Relaxed structures: YScAl2N4

Biaxial strain was applied to YScAl2N4 in the (001) plane. Positive strain is tensile. Indices refer to the conventional cell of the ordered crystal (P2/m). The atoms and the rest of the lattice relaxed, so that the only stress is the imposed one.

YScAl2N4 (P2/m), relaxed in mBEEF (VASP):
{"group": "P2/m", "cell": {"a": 5.34, "b": 3.122, "c": 5.402, "beta": 109.59}, "sites": [["Al", "1a", 0, 0, 0], ["Al", "1f", 0, 0.5, 0.5], ["N", "2m", 0.224, 0, 0.7494], ["N", "2n", 0.2201, 0.5, 0.2321], ["Sc", "1e", 0.5, 0.5, 0], ["Y", "1g", 0.5, 0, 0.5]]}

YScAl2N4 (P2/m), +1.2% biaxial strain in the (001) plane, relaxed in r2SCAN (VASP):
{"group": "P2/m", "cell": {"a": 5.392, "b": 3.161, "c": 5.416, "beta": 109.83}, "sites": [["Al", "1a", 0, 0, 0], ["Al", "1e", 0.5, 0.5, 0], ["N", "2m", 0.2492, 0, 0.7749], ["N", "2n", 0.233, 0.5, 0.2203], ["Sc", "1f", 0, 0.5, 0.5], ["Y", "1g", 0.5, 0, 0.5]]}

YScAl2N4 (P2/m), +1.2% biaxial strain in the (001) plane, relaxed in PBEsol (Quantum ESPRESSO):
{"group": "P2/m", "cell": {"a": 5.381, "b": 3.155, "c": 5.384, "beta": 109.93}, "sites": [["Al", "1a", 0, 0, 0], ["Al", "1e", 0.5, 0.5, 0], ["N", "2m", 0.2483, 0, 0.773], ["N", "2n", 0.2329, 0.5, 0.2222], ["Sc", "1f", 0, 0.5, 0.5], ["Y", "1g", 0.5, 0, 0.5]]}

YScAl2N4 (P2/m), +1.2% biaxial strain in the (001) plane, relaxed in mBEEF (VASP):
{"group": "P2/m", "cell": {"a": 5.383, "b": 3.159, "c": 5.404, "beta": 109.79}, "sites": [["Al", "1a", 0, 0, 0], ["Al", "1e", 0.5, 0.5, 0], ["N", "2m", 0.2493, 0, 0.7754], ["N", "2n", 0.2337, 0.5, 0.2201], ["Sc", "1f", 0, 0.5, 0.5], ["Y", "1g", 0.5, 0, 0.5]]}

YScAl2N4 (P2/m), +2.4% biaxial strain in the (001) plane, relaxed in r2SCAN (VASP):
{"group": "P2/m", "cell": {"a": 5.375, "b": 3.198, "c": 5.48, "beta": 110.07}, "sites": [["Al", "1a", 0, 0, 0], ["Al", "1e", 0.5, 0.5, 0], ["N", "2m", 0.2478, 0, 0.7743], ["N", "2n", 0.2347, 0.5, 0.2203], ["Sc", "1f", 0, 0.5, 0.5], ["Y", "1g", 0.5, 0, 0.5]]}

YScAl2N4 (P2/m), +2.4% biaxial strain in the (001) plane, relaxed in PBEsol (Quantum ESPRESSO):
{"group": "P2/m", "cell": {"a": 5.363, "b": 3.192, "c": 5.448, "beta": 110.18}, "sites": [["Al", "1a", 0, 0, 0], ["Al", "1e", 0.5, 0.5, 0], ["N", "2m", 0.2471, 0, 0.7724], ["N", "2n", 0.2343, 0.5, 0.2223], ["Sc", "1f", 0, 0.5, 0.5], ["Y", "1g", 0.5, 0, 0.5]]}

YScAl2N4 (P2/m), +2.4% biaxial strain in the (001) plane, relaxed in mBEEF (VASP):
{"group": "P2/m", "cell": {"a": 5.367, "b": 3.197, "c": 5.468, "beta": 110.01}, "sites": [["Al", "1a", 0, 0, 0], ["Al", "1e", 0.5, 0.5, 0], ["N", "2m", 0.248, 0, 0.7748], ["N", "2n", 0.2353, 0.5, 0.2204], ["Sc", "1f", 0, 0.5, 0.5], ["Y", "1g", 0.5, 0, 0.5]]}

YScAl2N4 (P2/m), +3.6% biaxial strain in the (001) plane, relaxed in r2SCAN (VASP):
{"group": "P2/m", "cell": {"a": 5.357, "b": 3.235, "c": 5.545, "beta": 110.32}, "sites": [["Al", "1a", 0, 0, 0], ["Al", "1e", 0.5, 0.5, 0], ["N", "2m", 0.2463, 0, 0.7736], ["N", "2n", 0.2365, 0.5, 0.2203], ["Sc", "1f", 0, 0.5, 0.5], ["Y", "1g", 0.5, 0, 0.5]]}

YScAl2N4 (P2/m), +3.6% biaxial strain in the (001) plane, relaxed in PBEsol (Quantum ESPRESSO):
{"group": "P2/m", "cell": {"a": 5.344, "b": 3.23, "c": 5.512, "beta": 110.43}, "sites": [["Al", "1a", 0, 0, 0], ["Al", "1e", 0.5, 0.5, 0], ["N", "2m", 0.2459, 0, 0.7717], ["N", "2n", 0.2359, 0.5, 0.2224], ["Sc", "1f", 0, 0.5, 0.5], ["Y", "1g", 0.5, 0, 0.5]]}

YScAl2N4 (P2/m), +3.6% biaxial strain in the (001) plane, relaxed in mBEEF (VASP):
{"group": "P2/m", "cell": {"a": 5.35, "b": 3.234, "c": 5.532, "beta": 110.24}, "sites": [["Al", "1a", 0, 0, 0], ["Al", "1e", 0.5, 0.5, 0], ["N", "2m", 0.2464, 0, 0.7742], ["N", "2n", 0.2372, 0.5, 0.2204], ["Sc", "1f", 0, 0.5, 0.5], ["Y", "1g", 0.5, 0, 0.5]]}

YScAl2N4 (P2/m), +3.6% biaxial strain in the (001) plane, other dimensions held, relaxed in r2SCAN (VASP):
{"group": "P2/m", "cell": {"a": 5.432, "b": 3.235, "c": 5.544, "beta": 110.26}, "sites": [["Al", "1a", 0, 0, 0], ["Al", "1e", 0.5, 0.5, 0], ["N", "2m", 0.2476, 0, 0.7736], ["N", "2n", 0.2351, 0.5, 0.2212], ["Sc", "1f", 0, 0.5, 0.5], ["Y", "1g", 0.5, 0, 0.5]]}

YScAl2N4 (P2/m), +3.6% biaxial strain in the (001) plane, other dimensions held, relaxed in PBEsol (Quantum ESPRESSO):
{"group": "P2/m", "cell": {"a": 5.422, "b": 3.23, "c": 5.512, "beta": 110.34}, "sites": [["Al", "1a", 0, 0, 0], ["Al", "1e", 0.5, 0.5, 0], ["N", "2m", 0.247, 0, 0.7716], ["N", "2n", 0.2347, 0.5, 0.2233], ["Sc", "1f", 0, 0.5, 0.5], ["Y", "1g", 0.5, 0, 0.5]]}

YScAl2N4 (P2/m), +3.6% biaxial strain in the (001) plane, other dimensions held, relaxed in mBEEF (VASP):
{"group": "P2/m", "cell": {"a": 5.425, "b": 3.234, "c": 5.532, "beta": 110.25}, "sites": [["Al", "1a", 0, 0, 0], ["Al", "1e", 0.5, 0.5, 0], ["N", "2m", 0.2478, 0, 0.7741], ["N", "2n", 0.2356, 0.5, 0.2213], ["Sc", "1f", 0, 0.5, 0.5], ["Y", "1g", 0.5, 0, 0.5]]}
